Orthorhombic CuPAsI from first principles

CuPAsI was derived from AgSbAsI (Pmc21; itself made from SnS by substitution) by replacing Sb by P, then replacing Ag by Cu.

PBEsol: plane-wave DFT (GPAW), gave the structure

Computing times, on virtual CPUs of a shared server
Method | k-points | One run
PBEsol (GPAW) | 12×9×7 | 82 s on 2 CPUs
r2SCAN+rVV10 (VASP) | 12×9×7 | not given
HSEsol (VASP) | 7×5×4 | not given
One run is the wall time to compute the 4-atom cell from scratch, at fixed geometry with those k-points, plus any analysis of its bands, orbitals and charges, which differs between methods.

A machine-learned potential finds that this structure, once disturbed, distorts and gains at least 128 meV per atom. The density of states is a broadened average over interpolated bands, and can be 20% or more from the value at the Fermi level itself. The formation energy's elemental references include the I2 molecule and orthorhombic P. The Fermi velocity is from interpolated bands, which at times puts it 10 to 20% too low.

Property | PBEsol
Formation energy (eV/atom) | 0.318
Volume per atom (Å³) | 20.47
Density of states at E_F (states/eV per atom) | 0.38
Highest phonon at Γ (cm⁻¹) | 300
Mean Fermi velocity (10⁵ m/s) | 7.1

It has no band gap in PBEsol. The machine-learned potential PET-MAD-S 1.6 has no result, as it relaxes the parent to another structure.

At 0 K, PBEsol finds it unstable, with imaginary vibration at the zone centre (down to 43i cm⁻¹). In PBEsol it is unstable against its elements.

The crystal is orthorhombic (Pmm2). Its primitive cell in extended XYZ format, in Å:
4
Lattice="3.3988 0 0 0 -4.2793 0 0 0 -5.6298" pbc="T T T"
As 0 -2.14 -1.627
Cu 1.699 0 -1.376
P 0 -2.14 -3.935
I 1.699 0 -4.322